Computed properties of Ta2TiVSe8 (C2/m)

Ta2TiVSe8 was derived from Nb2TiVO8 (C2/m; itself made from VO2 by substitution) by replacing O by Se, then replacing Nb by Ta.

Structure relaxed by PBEsol in the program Quantum ESPRESSO. Also run on that structure: r2SCAN (VASP). Relaxed separately: the machine-learned potential PET-OMat-S.

Computing times, on virtual CPUs of a shared server
Method | k-points | One run
PBEsol (Quantum ESPRESSO) | 5×5×5 | 7 min on 16 CPUs
r2SCAN (VASP) | 5×5×5 | not given
PET-OMat-S | n/a | under 1 s on 1 CPU
One run is the wall time to compute the 12-atom cell from scratch, at fixed geometry with those k-points, plus any analysis of its bands, orbitals and charges, which differs between methods.

The density of states is a broadened average over interpolated bands, and can be 20% or more from the value at the Fermi level itself. The spins were started parallel, and another order may lie lower.

data_Ta2TiVSe8
_symmetry_space_group_name_H-M 'C2/m'
_symmetry_Int_Tables_number 12
_cell_length_a 11.25
_cell_length_b 6.862
_cell_length_c 6.398
_cell_angle_alpha 90
_cell_angle_beta 90.68
_cell_angle_gamma 90
loop_
_atom_site_label
_atom_site_fract_x
_atom_site_fract_y
_atom_site_fract_z
Se1 0.1103 0 0.6574
Se2 0.3912 0 0.3481
Se3 0.1359 0.2476 0.1497
Ti1 0 0.5 0
V1 0 0 0
Ta1 0.25 0.25 0.5

Property | PBEsol | PET-OMat-S | r2SCAN
Formation energy (eV/atom) | −0.735 | −0.716 | n/a
Spin moment per atom (μB) | 0.17 | n/a | 0.22
Volume per atom (Å³) | 20.58 | 22.07 | n/a
Bulk modulus (GPa) | n/a | 59 | n/a
Density of states within 0.4 eV of E_F (states/eV per atom) | 0.55 | n/a | 0.40

It has no band gap in PBEsol.

At 0 K, PET-OMat-S finds no imaginary vibration at the zone centre.